Relaxed structures: MgCdI4

In a sheet of MgCdI4, every I atom was replaced by Cl or Br. Each began in the structure of MgCdI4, and the atoms and the in-plane lattice relaxed within its symmetry.

A sheet of MgCdCl4, relaxed in PBEsol (VASP):
6
Lattice="0 -6.4551 0 3.7067 0 0 0 0 15.9396" pbc="T T F"
Cl 0 -2.061 6.543
Cl 1.853 -5.46 6.581
Cd 1.853 -3.228 7.97
Mg 0 0 7.97
Cl 0 -4.394 9.396
Cl 1.853 -0.995 9.358

A sheet of MgCdBr4, relaxed in PBEsol (VASP):
6
Lattice="0 -6.7536 0 3.887 0 0 0 0 16.1123" pbc="T T F"
Br 1.943 -5.694 6.536
Br 0 -2.182 6.506
Cd 1.943 -3.377 8.056
Mg 0 0 8.056
Br 0 -4.572 9.607
Br 1.943 -1.06 9.576
